Relaxed structures: HfZr4C2N3

One point defect at a time was put into HfZr4C2N3: Zr vacancy (site 1 of 4); Zr vacancy (site 2 of 4); H interstitial. The perfect cell has 30 atoms. Its lattice was held, and the atoms relaxed.

A neutral Zr vacancy (site 2 of 4) in HfZr4C2N3 (Cm), 30-atom cell, relaxed in PBE:
29
Lattice="0.001 5.675 -0.0002 4.9152 -2.8367 -0.0002 -1.6377 -0.9455 -13.3741" pbc="T T T"
Zr 0.006 0.004 -12.059
Zr 3.278 -0.005 -12.06
Zr 1.635 2.842 -12.06
N 3.279 -1.894 -10.666
N 1.64 0.947 -10.665
N 0 3.787 -10.666
Hf 1.645 -0.949 -9.33
Hf 0.001 1.899 -9.33
Hf 3.272 1.889 -9.331
C 0 0 -8.039
C 3.278 0.001 -8.033
C 1.64 2.838 -8.033
Zr 3.305 -1.907 -6.663
Zr 1.612 0.931 -6.663
Zr 0.001 3.815 -6.663
N 1.752 -1.011 -5.365
N 3.164 1.827 -5.366
N 0.001 2.023 -5.365
Zr 3.278 0 -4.013
Zr 1.639 2.838 -4.013
N 3.161 -1.824 -2.677
N 1.755 1.013 -2.677
N 0.001 3.65 -2.677
Zr 1.611 -0.929 -1.366
Zr 0.001 1.86 -1.366
Zr 3.305 1.908 -1.366
C 0 0 -0.006
C 3.277 0 -0.011
C 1.639 2.838 -0.011

A neutral H interstitial in HfZr4C2N3 (Cm), 30-atom cell, relaxed in PBE:
31
Lattice="0.001 5.675 -0.0002 4.9152 -2.8367 -0.0002 -1.6377 -0.9455 -13.3741" pbc="T T T"
H 0.001 2.918 -13.046
Zr 0.001 -0.068 -12.058
Zr 3.202 -0.027 -12.027
Zr 1.716 2.81 -12.026
N 3.276 -1.938 -10.667
N 1.642 0.899 -10.667
N 0.001 3.743 -10.663
Hf 1.633 -0.986 -9.318
Hf 0.001 1.855 -9.345
Hf 3.283 1.852 -9.321
C 0 -0.037 -8.052
C 3.277 -0.038 -8.051
C 1.64 2.799 -8.052
Zr 3.281 -1.929 -6.704
Zr 1.637 0.914 -6.704
Zr -0.001 3.743 -6.702
N 1.638 -0.978 -5.325
N 0.002 1.861 -5.334
N 3.275 1.862 -5.332
Zr -0.01 -0.023 -4.047
Zr 3.288 -0.024 -4.047
Zr 1.639 2.801 -4.027
N 3.279 -1.917 -2.75
N 0 3.759 -2.751
N 1.639 0.924 -2.749
Zr 1.638 -0.911 -1.427
Zr -0.026 1.862 -1.351
Zr 3.304 1.863 -1.352
C 3.274 -0.033 -0.009
C 1.639 2.759 -0.018
C 0.004 5.641 -0.008
